Relaxed structures: SrLa3Rh8

One point defect at a time was put into SrLa3Rh8: Rh vacancy (site 4 of 4); Sr-on-La antisite (next to 1 La, 12 Rh and 3 Sr). The perfect cell has 36 atoms. Its lattice was held, and the atoms relaxed.

A neutral Rh vacancy (site 4 of 4) in SrLa3Rh8 (R3m), 36-atom cell, relaxed in r2SCAN:
35
Lattice="0 3.1288 -8.8413 8.129 -4.6933 0 -8.129 -4.6933 0" pbc="T T T"
Sr -2.769 -1.533 -8.755
Rh -2.722 -4.678 -8.301
Rh 2.649 -4.659 -8.302
Rh -0.035 0.012 -8.306
La -5.476 -3.144 -7.791
La -0.035 -3.107 -7.82
La 5.402 -3.077 -7.8
Rh -1.332 -5.459 -6.072
Rh 1.368 -5.454 -6.1
Rh 2.693 -3.15 -6.098
Rh 1.351 -0.811 -6.082
Rh 4.085 -0.786 -6.071
Rh 0.012 1.55 -6.075
Rh -2.65 -3.151 -6.026
Rh -1.311 -0.821 -6.032
La 5.447 -3.161 -4.47
La -5.364 -3.132 -4.464
La 0.035 -3.157 -4.423
Rh 0.026 -6.271 -3.88
Rh -2.684 -1.571 -3.889
Rh 2.717 -1.571 -3.88
La -2.704 -4.729 -3.251
La 2.724 -4.699 -3.317
La 0.035 0.013 -3.293
Rh -1.371 -7.033 -1.696
Rh 1.362 -7.033 -1.678
Rh -5.417 -4.685 -1.695
Rh -0.014 -4.685 -1.689
Rh 5.408 -4.677 -1.691
Rh -1.368 -2.352 -1.705
Rh 1.344 -2.354 -1.686
Rh -4.077 -2.347 -1.696
Rh 4.065 -2.346 -1.685
Sr 2.695 -4.68 -0.016
Sr 8.111 -4.687 -0.013

A neutral Rh vacancy (site 4 of 4) in SrLa3Rh8 (R3m), 36-atom cell, relaxed in PBEsol:
35
Lattice="0 3.0999 -8.7583 8.0538 -4.6499 0 -8.0538 -4.6499 0" pbc="T T T"
Sr -2.734 -1.524 -8.685
Rh -2.696 -4.637 -8.223
Rh 2.632 -4.62 -8.222
Rh -0.033 0.013 -8.228
La -5.415 -3.109 -7.707
La -0.028 -3.082 -7.737
La 5.351 -3.058 -7.718
Rh -1.318 -5.405 -6.016
Rh 1.357 -5.406 -6.041
Rh -2.633 -3.118 -5.976
Rh 2.672 -3.12 -6.039
Rh -1.305 -0.809 -5.981
Rh 1.335 -0.805 -6.027
Rh 4.046 -0.778 -6.015
Rh 0.011 1.536 -6.019
La -5.322 -3.104 -4.415
La 0.032 -3.124 -4.382
La 5.394 -3.129 -4.422
Rh -2.667 -1.554 -3.855
Rh 0.024 -6.214 -3.843
Rh 2.691 -1.554 -3.844
La 2.696 -4.654 -3.293
La 0.028 0.01 -3.266
La -2.68 -4.679 -3.234
Rh -1.356 -6.969 -1.679
Rh 1.349 -6.968 -1.658
Rh -5.366 -4.644 -1.676
Rh -0.012 -4.643 -1.673
Rh 5.358 -4.635 -1.674
Rh -4.038 -2.325 -1.678
Rh -1.354 -2.33 -1.693
Rh 1.333 -2.331 -1.669
Rh 4.028 -2.324 -1.67
Sr 2.672 -4.636 -0.017
Sr 8.037 -4.647 -0.013

A neutral Sr-on-La antisite (next to 1 La, 12 Rh and 3 Sr) in SrLa3Rh8 (R3m), 36-atom cell, relaxed in r2SCAN:
36
Lattice="0 3.1288 -8.8413 8.129 -4.6933 0 -8.129 -4.6933 0" pbc="T T T"
Sr 2.757 -1.591 -8.825
Sr 8.082 -1.591 -8.825
Sr -2.71 -1.512 -8.826
Rh 2.663 -4.718 -8.297
Rh -2.71 -4.644 -8.3
Rh 0.047 -0.024 -8.297
La -5.42 -3.129 -7.801
La 0 -3.129 -7.801
Sr 5.419 -3.129 -7.795
Rh 1.351 -5.478 -6.073
Rh -1.359 -5.449 -6.056
Rh -2.71 -3.126 -6.077
Rh 2.69 -3.145 -6.055
Rh -4.089 -0.79 -6.059
Rh -1.33 -0.79 -6.059
Rh 1.358 -0.784 -6.073
Rh 4.069 -0.756 -6.056
Rh 0.02 1.548 -6.055
La 5.419 -3.131 -4.485
La -5.417 -3.127 -4.449
La -0.002 -3.127 -4.449
Rh -0.004 -6.26 -3.877
Rh -2.71 -1.56 -3.89
Rh 2.714 -1.566 -3.877
La -2.71 -4.698 -3.284
La 2.706 -4.691 -3.283
La 0.003 0.002 -3.283
Rh -1.364 -7.038 -1.688
Rh 1.354 -7.047 -1.682
Rh -5.427 -4.69 -1.681
Rh 0.008 -4.69 -1.681
Rh 5.419 -4.67 -1.734
Rh -4.083 -2.358 -1.729
Rh -1.337 -2.358 -1.729
Rh 1.356 -2.354 -1.682
Rh 4.074 -2.344 -1.688

A neutral Sr-on-La antisite (next to 1 La, 12 Rh and 3 Sr) in SrLa3Rh8 (R3m), 36-atom cell, relaxed in PBEsol:
36
Lattice="0 3.0999 -8.7583 8.0538 -4.6499 0 -8.0538 -4.6499 0" pbc="T T T"
Sr 2.728 -1.574 -8.747
Sr 8.011 -1.574 -8.747
Sr -2.685 -1.502 -8.748
Rh 2.641 -4.672 -8.22
Rh -2.685 -4.604 -8.223
Rh 0.043 -0.022 -8.22
La -5.37 -3.1 -7.718
La 0 -3.1 -7.718
Sr 5.369 -3.1 -7.718
Rh -1.346 -5.401 -6.002
Rh 1.339 -5.427 -6.019
Rh -2.685 -3.097 -6.023
Rh 2.666 -3.115 -6
Rh -4.05 -0.783 -6.004
Rh -1.319 -0.783 -6.004
Rh 1.346 -0.777 -6.019
Rh 4.03 -0.751 -6.002
Rh 0.019 1.535 -6
La -5.368 -3.099 -4.403
La -0.001 -3.099 -4.403
La 5.369 -3.101 -4.436
Rh -2.685 -1.545 -3.853
Rh -0.005 -6.202 -3.841
Rh 2.69 -1.552 -3.841
La -2.685 -4.653 -3.26
La 2.681 -4.649 -3.26
La 0.004 0.001 -3.26
Rh -1.35 -6.973 -1.671
Rh 1.341 -6.981 -1.665
Rh -5.376 -4.648 -1.665
Rh 0.006 -4.648 -1.665
Rh 5.369 -4.629 -1.714
Rh -4.043 -2.335 -1.709
Rh -1.326 -2.335 -1.709
Rh 1.343 -2.331 -1.665
Rh 4.034 -2.323 -1.671
